Trigonal SrFeRuO6 from first principles

This crystal was built from SrRu2O6 (P-31m) by replacing 50% of the Ru by Fe in an ordered pattern, then rearranging the Fe and Ru atoms into a pattern of space group P-31m.

How was it computed?
VASP relaxed the cell in r2SCAN, with PBE PAW potentials (O, Fe, Sr_sv, Ru_pv), a 520 eV cutoff, Gaussian smearing of 0.1 eV. A copy was also relaxed with PBEsol (Quantum ESPRESSO).

Computing times, on virtual CPUs of a shared AMD EPYC server
Method | k-points | One run
r2SCAN (VASP) | 7×7×3 | not given
PBEsol (Quantum ESPRESSO) | 7×7×3 | 6.1 min on 8 CPUs
MGGAC (VASP) | 7×7×3 | not given
HSE06 (VASP) | 4×4×2 | not given
PBEsol+DMFT (w2dynamics) | 8×8×4 | not given
One run is the wall time to compute the 18-atom cell from scratch, at fixed geometry with those k-points, plus any analysis of its bands, orbitals and charges, which differs between methods. DMFT's k-points and times are for primitive cells, which can have fewer atoms, and one run covers its bands and all the iterations of its loop.

r2SCAN tends to overstate a metal's moments. The spins were started parallel, and another order may lie lower. A review of the runs doubts the spin moment per atom and band gap from r2SCAN (VASP), PBEsol (Quantum ESPRESSO), MGGAC (VASP) and HSE06 (VASP), as the run may have ended in a false, metastable or unconverged electronic or spin state.

Where are the atoms?
The crystal is trigonal (P-31m). Its primitive cell in extended XYZ format, in Å:
18
Lattice="5.0856 0 0 -2.5428 4.4042 0 0 0 10.5479" pbc="T T T"
O -0.547 4.361 1.615
O -0.619 4.361 6.851
O 0.547 4.361 3.659
O 0.619 4.361 8.971
O 4.087 1.686 1.615
O 4.124 1.623 6.851
O 3.541 2.632 3.659
O 3.505 2.695 8.971
O 1.545 2.632 1.615
O 1.581 2.695 6.851
O 0.998 1.686 3.659
O 0.962 1.623 8.971
Sr 2.543 4.361 0.134
Sr 2.543 4.361 5.14
Fe 0 2.893 2.637
Fe 2.543 1.425 2.637
Ru 0 2.893 7.911
Ru 2.543 1.425 7.911

What does the calculation predict?
Property | Method and value
Formation energy (eV/atom) | r2SCAN gives −1.657, PBEsol gives −1.582
Spin moment per atom (μB) | r2SCAN gives 0.38, PBEsol gives 0.31
Volume per atom (Å³) | r2SCAN gives 13.13, PBEsol gives 12.91

It has no band gap in r2SCAN, and the states at the Fermi level are mainly Ru d and O p. MGGAC in the program VASP disagrees on the spin moment per atom, giving 0.65 μB. Dynamical mean-field theory (PBEsol+DMFT in w2dynamics; U = 7.2 eV and J = 0.82 eV on Fe d; U = 4.8 eV and J = 0.62 eV on Ru d; a static U of 8 eV on O p) describes the paramagnet at 600 K. Such results depend on U and J, and some true Mott insulators stay metals. The paramagnet is a metal whose carriers scatter off the localised d electrons of Fe, so no mass enhancement is given. It has unscreened d moments of up to 2.9 μB.

What is known of its stability?
At 0 K, the machine-learned potential SevenNet-0 finds no imaginary vibration in a supercell of 72 atoms. In r2SCAN another ordering, of space group P312, lies 28 meV/atom lower.